Relaxed structures: Ti4AlC2As

One point defect at a time was put into Ti4AlC2As: Al vacancy; Al-on-As antisite. The perfect cell has 32 atoms. Its lattice was held, and the atoms relaxed.

A neutral Al vacancy in Ti4AlC2As (P-6m2), 32-atom cell, relaxed in r2SCAN (VASP):
{"group": "P-6m2", "cell": {"a": 6.251, "c": 12.882}, "sites": [["Al", "3k", 0.0127, 0.5064, 0.5], ["As", "1e", "2/3", "1/3", 0], ["As", "3j", 0.1657, 0.3314, 0], ["C", "2h", "1/3", "2/3", 0.2374], ["C", "6n", 0.3333, 0.1667, 0.2401], ["Ti", "2g", 0, 0, 0.1503], ["Ti", "2i", "2/3", "1/3", 0.327], ["Ti", "6n", 0.1701, 0.3402, 0.325], ["Ti", "6n", 0.5009, 0.0018, 0.1486]]}

A neutral Al vacancy in Ti4AlC2As (P-6m2), 32-atom cell, relaxed in PBEsol (GPAW):
{"group": "P-6m2", "cell": {"a": 6.172, "c": 12.912}, "sites": [["Al", "3k", 0.0026, 0.5013, 0.5], ["As", "1e", "2/3", "1/3", 0], ["As", "3j", 0.1661, 0.3322, 0], ["C", "2h", "1/3", "2/3", 0.2398], ["C", "6n", 0.3331, 0.1666, 0.2411], ["Ti", "2g", 0, 0, 0.1519], ["Ti", "2i", "2/3", "1/3", 0.3272], ["Ti", "6n", 0.1688, 0.3376, 0.3265], ["Ti", "6n", 0.5005, 0.0011, 0.151]]}

A neutral Al-on-As antisite in Ti4AlC2As (P-6m2), 32-atom cell, relaxed in r2SCAN (VASP):
{"group": "P-6m2", "cell": {"a": 6.251, "c": 12.882}, "sites": [["Al", "1a", 0, 0, 0], ["Al", "1d", "1/3", "2/3", 0.5], ["Al", "3k", 0.3289, 0.1644, 0.5], ["As", "3j", 0.501, 0.0021, 0], ["C", "2i", "2/3", "1/3", 0.2427], ["C", "6n", 0.1675, 0.3351, 0.2412], ["Ti", "2g", 0, 0, 0.3282], ["Ti", "2h", "1/3", "2/3", 0.1514], ["Ti", "6n", 0.0013, 0.5006, 0.3292], ["Ti", "6n", 0.3358, 0.1679, 0.1542]]}

A neutral Al-on-As antisite in Ti4AlC2As (P-6m2), 32-atom cell, relaxed in PBEsol (GPAW):
{"group": "P-6m2", "cell": {"a": 6.172, "c": 12.912}, "sites": [["Al", "1a", 0, 0, 0], ["Al", "1d", "1/3", "2/3", 0.5], ["Al", "3k", 0.33, 0.165, 0.5], ["As", "3j", 0.5012, 0.0024, 0], ["C", "2i", "2/3", "1/3", 0.2437], ["C", "6n", 0.1674, 0.3347, 0.242], ["Ti", "2g", 0, 0, 0.3285], ["Ti", "2h", "1/3", "2/3", 0.1528], ["Ti", "6n", 0.0012, 0.5006, 0.3293], ["Ti", "6n", 0.3358, 0.1679, 0.1552]]}
